GaB2Sb2P (Amm2)

This crystal was derived from AlB2N2P (Amm2; itself made from BN by substitution) by replacing Al by Ga, then replacing N by Sb.

How was it computed?
Our DFT code relaxed the cell in r2SCAN+rVV10, with our DFT code's soft PAW datasets, plane waves to 500 eV, Gaussian smearing of 0.1 eV. A copy was also relaxed with rVV10 (our DFT code).

Computing times, on virtual CPUs of a shared Intel Xeon (Granite Rapids) server
Method | k-points | One run
r2SCAN+rVV10 (our DFT code) | 9×9×4 | 2.9 min on 6 CPUs
r2SCAN+rVV10 (VASP) | 9×9×4 | not given
rVV10 (our DFT code) | 9×9×4 | 3.4 min on 2 CPUs
r2SCAN (our DFT code) | 9×9×4 | 8.2 min on 1 CPU
One run is the wall time to compute the 12-atom cell from scratch, at fixed geometry with those k-points, plus any analysis of its bands, orbitals and charges, which differs between methods.

A machine-learned potential finds that this structure, once disturbed, distorts and gains at least 206 meV per atom. The formation energy's elemental references include orthorhombic P. The density of states is a broadened average over interpolated bands, and can be 20% or more from the value at the Fermi level itself.

Where are the atoms?
Orthorhombic, Amm2 (No. 38), with a = 7.578 Å, b = 3.653 Å, c = 19.991 Å
B 2a (0, 0, 0.0135), 2b (1/2, 0, 0.6671), 2a (0, 0, 0.6465), 2b (1/2, 0, 0.3301)
Sb 2a (0, 0, 0.2013), 2b (1/2, 0, 0.7753), 2a (0, 0, 0.9058), 2b (1/2, 0, 0.4363)
Ga 2b (1/2, 0, 0.0166), 2a (0, 0, 0.3256)
P 2a (0, 0, 0.5543), 2b (1/2, 0, 0.1277)

What does the calculation predict?
Method | Formation energy (eV/atom) | Volume per atom (Å³) | Density of states within 0.4 eV of E_F (states/eV per atom)
r2SCAN+rVV10 | 0.621 | 23.06 | 0.14
rVV10 | 0.643 | 23.50 | 0.30

It has no band gap in r2SCAN+rVV10, and the states at the Fermi level are mainly Sb p and Ga p.

What is known of its stability?
In r2SCAN+rVV10 it is unstable against its elements.